Relaxed structures: TeBr4

One point defect at a time was put into TeBr4: Br vacancy (1-fold site); Br vacancy (2-fold site); He interstitial. The perfect cell has 30 atoms. Its lattice was held, and the atoms relaxed.

TeBr4 (C2/c), relaxed in r2SCAN+D3(BJ):
{"group": "C2/c", "cell": {"a": 12.565, "b": 7.871, "c": 6.882, "beta": 90.22}, "sites": [["Br", "8f", 0.1233, 0.3711, 0.5978], ["Br", "8f", 0.1285, 0.1304, 0.0705], ["Te", "4e", 0, 0.1571, 0.75]]}

TeBr4 (started in C2/c), relaxed in rVV10 (doubtful: it relaxed to a cell whose proportions differ from the given one's by over 8%):
{"group": "P-1", "cell": {"a": 6.852, "b": 7.338, "c": 7.338, "alpha": 64.81, "beta": 89.89, "gamma": 89.89}, "sites": [["Br", "2i", 0.0784, 0.0022, 0.262], ["Br", "2i", 0.0917, 0.5103, 0.7473], ["Br", "2i", 0.4082, 0.2528, 0.4897], ["Br", "2i", 0.4216, 0.738, 0.9977], ["Te", "2i", 0.25, 0.1639, 0.8361]]}

A neutral Br vacancy (1-fold site) in TeBr4 (C2/c), 30-atom cell, spin-polarized, relaxed in r2SCAN+D3(BJ):
29
Lattice="-6.3206 -3.9357 6.8712 6.2443 -3.9357 6.8922 -0.0381 7.8713 6.8817" pbc="T T T"
Te -0.001 1.218 1.701
Br -1.631 -1.036 2.948
Br 1.591 1.006 3.936
Te -0.011 -1.25 5.158
Br -1.536 -2.973 6.201
Br 4.645 -2.893 6.391
Br -1.656 1.012 6.411
Br 1.568 -1.054 7.371
Br -4.755 -1.028 7.548
Br 1.495 2.91 7.569
Te -0.061 1.225 8.61
Br -1.58 -4.915 9.629
Br 4.686 -1.027 9.647
Br -1.617 2.905 9.654
Br -1.678 -1.043 9.849
Br 1.53 1.029 10.841
Br 1.505 -2.904 11.038
Br -4.823 0.99 10.999
Br 1.514 4.954 10.987
Te -0.083 -1.228 12.062
Br -1.616 -2.927 13.116
Br 4.632 1.044 13.141
Br -1.717 1.005 13.301
Br -4.75 2.929 14.229
Br 1.519 -0.968 14.277
Te -0.043 1.338 15.427
Br -1.73 -1.123 16.74
Br 1.496 1.042 17.612
Te -0.145 -1.243 18.888

A neutral Br vacancy (1-fold site) in TeBr4 (C2/c), 30-atom cell, spin-polarized, relaxed in rVV10 (doubtful: it relaxed to a cell whose proportions differ from the given one's by over 8%):
29
Lattice="-6.2117 -3.9321 6.8227 6.1785 -3.9321 6.882 -0.0166 7.8642 6.8523" pbc="T T T"
Te 0.007 1.277 1.694
Br -1.646 -1.018 2.867
Br 1.627 1.011 3.978
Te 0.009 -1.297 5.131
Br -1.561 -3.046 6.199
Br 4.552 -2.892 6.331
Br -1.651 1.012 6.313
Br 1.605 -1.061 7.398
Br -4.596 -0.939 7.457
Br 1.566 2.992 7.493
Te -0.033 1.278 8.566
Br -1.573 -4.814 9.614
Br -1.627 2.984 9.647
Br -1.67 -1.03 9.745
Br 4.586 -0.94 9.661
Br 1.593 1.019 10.842
Br 1.588 -2.986 10.939
Br -4.664 0.913 10.903
Br 1.604 4.869 10.908
Te -0.036 -1.277 12.003
Br -1.616 -2.997 13.094
Br -1.666 1.025 13.17
Br 4.52 0.981 13.161
Br -4.593 2.926 14.204
Br 1.602 -0.965 14.257
Te -0.006 1.356 15.384
Br -1.719 -1.131 16.626
Br 1.578 1.038 17.609
Te -0.088 -1.287 18.821

A neutral Br vacancy (2-fold site) in TeBr4 (C2/c), 30-atom cell, spin-polarized, relaxed in r2SCAN+D3(BJ):
29
Lattice="-6.3206 -3.9357 6.8712 6.2443 -3.9357 6.8922 -0.0381 7.8713 6.8817" pbc="T T T"
Te -0.014 1.206 1.723
Br -1.682 -1.072 2.981
Br 1.559 1.032 3.92
Te -0.061 -1.269 5.168
Br -1.591 -2.979 6.199
Br 4.648 -2.922 6.355
Br -1.672 1.008 6.402
Br 1.553 -1.049 7.374
Br -4.782 -1.067 7.524
Br 1.526 2.881 7.527
Te -0.044 1.219 8.598
Br 4.668 -1.037 9.63
Br -1.573 2.953 9.613
Br -1.588 -4.903 9.674
Br -1.677 -1.023 9.834
Br 1.534 1.052 10.816
Br -4.791 1.063 10.907
Br 1.483 4.955 10.988
Br 1.5 -2.913 11.054
Te -0.114 -1.195 12.087
Br -1.613 -2.941 13.114
Br 4.707 1.103 13.066
Br -1.798 0.85 13.189
Br -4.753 2.88 14.215
Br 1.541 -0.934 14.28
Br 1.537 2.981 14.508
Te 0.017 1.323 15.604
Br -1.706 -1.022 16.719
Te -0.091 -1.202 18.862

A neutral Br vacancy (2-fold site) in TeBr4 (C2/c), 30-atom cell, spin-polarized, relaxed in rVV10 (doubtful: it relaxed to a cell whose proportions differ from the given one's by over 8%):
29
Lattice="-6.2117 -3.9321 6.8227 6.1785 -3.9321 6.882 -0.0166 7.8642 6.8523" pbc="T T T"
Te 0.002 1.263 1.715
Br -1.689 -1.072 2.903
Br 1.595 1.024 3.974
Te -0.047 -1.324 5.136
Br -1.635 -3.063 6.176
Br 4.584 -2.894 6.284
Br -1.676 1.006 6.319
Br -4.617 -0.973 7.447
Br 1.595 -1.041 7.402
Br 1.596 2.962 7.463
Te -0.019 1.266 8.554
Br -1.581 3.033 9.616
Br -1.603 -4.828 9.689
Br -1.66 -1.031 9.73
Br 4.569 -0.958 9.655
Br -4.631 0.985 10.797
Br 1.595 1.031 10.827
Br 1.57 4.869 10.909
Br 1.576 -2.998 10.98
Te -0.068 -1.246 12.038
Br -1.614 -3.01 13.107
Br -1.774 0.873 13.08
Br 4.597 0.991 13.081
Br -4.581 2.903 14.178
Br 1.631 -0.919 14.272
Br 1.617 3.055 14.429
Te 0.057 1.365 15.553
Br -1.677 -1.014 16.581
Te -0.053 -1.275 18.786

A neutral He interstitial in TeBr4 (C2/c), 30-atom cell, relaxed in r2SCAN+D3(BJ):
31
Lattice="-6.3206 -3.9357 6.8712 6.2443 -3.9357 6.8922 -0.0381 7.8713 6.8817" pbc="T T T"
Te -0.002 1.21 1.758
Br -1.626 -1.033 2.975
Br 1.606 1.005 3.96
Te -0.022 -1.243 5.185
Br -1.579 -2.926 6.229
Br -1.655 1.025 6.392
Br 4.564 -3.018 6.497
Br 1.585 -1.014 7.384
Br 1.497 2.945 7.544
Br -4.747 -1.031 7.619
Te -0.049 1.259 8.595
Br -1.63 -4.949 9.579
Br -1.616 2.936 9.63
Br 4.691 -1.03 9.679
Br -1.674 -1.005 9.825
Br 1.554 1.076 10.804
Br 1.516 -2.837 10.952
Br -4.805 0.995 10.991
Br 1.493 4.944 11.018
Te -0.064 -1.189 12.022
He -0.076 -5.004 12.051
Br -1.649 -2.819 13.115
Br 4.654 0.988 13.077
Br -1.678 1.069 13.232
Br 1.541 -1.008 14.231
Br -4.757 2.891 14.24
Br 1.484 2.916 14.442
Te -0.09 1.231 15.451
Br -1.709 -1.029 16.709
Br 1.573 0.925 17.614
Te -0.114 -1.252 18.921

A neutral He interstitial in TeBr4 (C2/c), 30-atom cell, relaxed in rVV10 (doubtful: it relaxed to a cell whose proportions differ from the given one's by over 8%):
31
Lattice="-6.2117 -3.9321 6.8227 6.1785 -3.9321 6.882 -0.0166 7.8642 6.8523" pbc="T T T"
Te 0.003 1.276 1.74
Br -1.642 -1.017 2.902
Br 1.638 1.01 3.988
Te -0.007 -1.291 5.156
Br -1.604 -3.001 6.231
Br -1.655 1.018 6.309
Br 4.472 -3.014 6.417
Br 1.636 -1.005 7.401
Br -4.582 -0.938 7.527
Br 1.564 3.025 7.485
Te -0.018 1.303 8.563
Br -1.652 -4.86 9.573
Br -1.632 3 9.633
Br -1.655 -1.013 9.725
Br 4.592 -0.927 9.678
Br 1.611 1.061 10.821
Br 1.608 -2.917 10.868
Br -4.636 0.911 10.896
Br 1.569 4.863 10.921
He -0.033 -5.006 11.994
Te -0.024 -1.254 11.976
Br -1.662 -2.903 13.1
Br 4.561 0.908 13.085
Br -1.661 1.055 13.13
Br 1.6 -1.018 14.237
Br -4.604 2.903 14.218
Br 1.572 2.99 14.348
Te -0.046 1.281 15.393
Br -1.685 -1.02 16.583
Br 1.655 0.916 17.605
Te -0.056 -1.301 18.843
